Relaxed structures: AgCl

A uniaxial stress strained AgCl along [111]. Positive strain is tensile. The atoms and the rest of the lattice relaxed, so that the only stress is the imposed one.

AgCl (Fm-3m), -1.6% uniaxial strain along [111], relaxed in r2SCAN:
{"group": "R-3m", "cell": {"a": 3.949, "c": 9.451}, "sites": [["Ag", "3a", 0, 0, 0], ["Cl", "3b", 0, 0, 0.5]]}

AgCl (Fm-3m), -1.6% uniaxial strain along [111], relaxed in PBEsol:
{"group": "R-3m", "cell": {"a": 3.88, "c": 9.285}, "sites": [["Ag", "3a", 0, 0, 0], ["Cl", "3b", 0, 0, 0.5]]}

AgCl (Fm-3m), -0.8% uniaxial strain along [111], relaxed in r2SCAN:
{"group": "R-3m", "cell": {"a": 3.935, "c": 9.527}, "sites": [["Ag", "3a", 0, 0, 0], ["Cl", "3b", 0, 0, 0.5]]}

AgCl (Fm-3m), -0.8% uniaxial strain along [111], relaxed in PBEsol:
{"group": "R-3m", "cell": {"a": 3.866, "c": 9.361}, "sites": [["Ag", "3a", 0, 0, 0], ["Cl", "3b", 0, 0, 0.5]]}

AgCl (Fm-3m), +0.8% uniaxial strain along [111], relaxed in r2SCAN:
{"group": "R-3m", "cell": {"a": 3.907, "c": 9.681}, "sites": [["Ag", "3b", 0, 0, 0.5], ["Cl", "3a", 0, 0, 0]]}

AgCl (Fm-3m), +0.8% uniaxial strain along [111], relaxed in PBEsol:
{"group": "R-3m", "cell": {"a": 3.838, "c": 9.512}, "sites": [["Ag", "3a", 0, 0, 0], ["Cl", "3b", 0, 0, 0.5]]}

AgCl (Fm-3m), +1.6% uniaxial strain along [111], relaxed in r2SCAN:
{"group": "R-3m", "cell": {"a": 3.893, "c": 9.758}, "sites": [["Ag", "3b", 0, 0, 0.5], ["Cl", "3a", 0, 0, 0]]}

AgCl (Fm-3m), +1.6% uniaxial strain along [111], relaxed in PBEsol:
{"group": "R-3m", "cell": {"a": 3.823, "c": 9.587}, "sites": [["Ag", "3a", 0, 0, 0], ["Cl", "3b", 0, 0, 0.5]]}

AgCl (Fm-3m), +1.6% uniaxial strain along [111], other dimensions held, relaxed in r2SCAN:
{"group": "R-3m", "cell": {"a": 3.921, "c": 9.758}, "sites": [["Ag", "3b", 0, 0, 0.5], ["Cl", "3a", 0, 0, 0]]}

AgCl (Fm-3m), +1.6% uniaxial strain along [111], other dimensions held, relaxed in PBEsol:
{"group": "R-3m", "cell": {"a": 3.852, "c": 9.587}, "sites": [["Ag", "3b", 0, 0, 0.5], ["Cl", "3a", 0, 0, 0]]}
